Crystal record: HfNb3Ta4Ge4 (Amm2)

HfNb3Ta4Ge4 was derived from HfTaGe (I4/mmm) by replacing 75% of the Hf by Nb in an ordered pattern.

Structure relaxed by r2SCAN in a DFT program. Relaxed separately: the hybrid HSE06, PBEsol and the machine-learned potential MACE-MPA-0.

Computing times, on virtual CPUs of a shared Intel Xeon server
Method | k-points | One run
r2SCAN | 6×6×6 | 3.1 min on 2 CPUs
PBEsol | 6×6×6 | 3.1 min on 1 CPU
HSE06 | 6×6×6 | 3.2 min on 8 CPUs
MACE-MPA-0 | n/a | under 1 s on 1 CPU
One run is the wall time to compute the 12-atom cell from scratch, at fixed geometry with those k-points, plus any analysis of its bands, orbitals and charges, which differs between methods.

HSE06 tends to make a metal's bands too wide and its moments too large, so a GGA is often nearer to measurement. The density of states is a broadened average over interpolated bands, and can be 20% or more from the value at the Fermi level itself.

The crystal is orthorhombic (Amm2). Its primitive cell in extended XYZ format, in Å:
12
Lattice="3.8229 3.8229 0 3.8221 -3.8221 0 -1.9115 -1.9115 -7.1909" pbc="T T T"
Ge 1.911 1.911 -1.996
Ge 1.911 -1.911 -1.995
Ge 3.823 0 -5.208
Ge 0 0 -5.173
Nb 1.911 1.911 -4.694
Nb 1.911 -1.911 -4.688
Nb 0 0 -2.491
Hf 3.823 0 -2.534
Ta 1.91 -0.002 -7.187
Ta 1.913 -3.82 -7.187
Ta 3.82 -1.913 -7.187
Ta 0.002 -1.91 -7.187

Property | r2SCAN | HSE06 | PBEsol | MACE-MPA-0
Formation energy (eV/atom) | −0.446 | −0.497 | −0.436 | −0.388
Volume per atom (Å³) | 17.51 | 17.42 | 17.18 | 17.68
Density of states within 0.4 eV of E_F (states/eV per atom) | 0.45 | 0.37 | 0.51 | n/a

It has no band gap in r2SCAN, and the states at the Fermi level are mainly Nb d and Ta d. It has none in HSE06 either.

At 0 K, r2SCAN finds it unstable, with imaginary vibration at the zone centre (down to 43i cm⁻¹).